Relaxed structures: HfW2

A uniaxial stress strained HfW2 along [111]. Positive strain is tensile. The atoms and the rest of the lattice relaxed, so that the only stress is the imposed one.

HfW2 (Fd-3m), +1% uniaxial strain along [111], relaxed in PBE (VASP):
{"group": "R-3m", "cell": {"a": 5.371, "c": 13.327}, "sites": [["Hf", "6c", 0, 0, 0.125], ["W", "3b", 0, 0, 0.5], ["W", "9e", 0, 0.5, 0]]}

HfW2 (Fd-3m), +2% uniaxial strain along [111], relaxed in PBE (VASP):
{"group": "R-3m", "cell": {"a": 5.356, "c": 13.459}, "sites": [["Hf", "6c", 0, 0, 0.1249], ["W", "3b", 0, 0, 0.5], ["W", "9e", 0, 0.5, 0]]}

HfW2 (Fd-3m), +3% uniaxial strain along [111], relaxed in PBE (VASP):
{"group": "R-3m", "cell": {"a": 5.342, "c": 13.591}, "sites": [["Hf", "6c", 0, 0, 0.3751], ["W", "3a", 0, 0, 0], ["W", "9d", 0, 0.5, 0.5]]}

HfW2 (Fd-3m), +3% uniaxial strain along [111], other dimensions held, relaxed in PBE (VASP):
{"group": "R-3m", "cell": {"a": 5.387, "c": 13.591}, "sites": [["Hf", "6c", 0, 0, 0.3751], ["W", "3a", 0, 0, 0], ["W", "9d", 0, 0.5, 0.5]]}
